Relaxed structures: LiBeP

In LiBeP, every P atom was replaced by As or Sb. Each began in the structure of LiBeP, and the atoms and the lattice relaxed within its symmetry.

LiBeP (P4/nmm), relaxed in PBEsol (GPAW):
{"group": "P4/nmm", "origin": 2, "cell": {"a": 3.597, "c": 5.991}, "sites": [["Be", "2a", 0.25, 0.75, 0], ["Li", "2c", 0.25, 0.25, 0.6479], ["P", "2c", 0.25, 0.25, 0.2185]]}

LiBeAs (P4/nmm), relaxed in PBEsol (GPAW):
{"group": "P4/nmm", "origin": 2, "cell": {"a": 3.728, "c": 6.179}, "sites": [["As", "2c", 0.25, 0.25, 0.2245], ["Be", "2a", 0.25, 0.75, 0], ["Li", "2c", 0.25, 0.25, 0.6532]]}

LiBeSb (P4/nmm), relaxed in PBEsol (GPAW):
{"group": "P4/nmm", "origin": 2, "cell": {"a": 4.025, "c": 6.514}, "sites": [["Be", "2a", 0.25, 0.75, 0], ["Li", "2c", 0.25, 0.25, 0.6707], ["Sb", "2c", 0.25, 0.25, 0.235]]}

LiBeAs (P4/nmm), held on the lattice of LiBeP, relaxed in PBEsol (GPAW):
{"group": "P4/nmm", "origin": 2, "cell": {"a": 3.598, "c": 5.991}, "sites": [["As", "2c", 0.25, 0.25, 0.2327], ["Be", "2a", 0.25, 0.75, 0], ["Li", "2c", 0.25, 0.25, 0.6554]]}
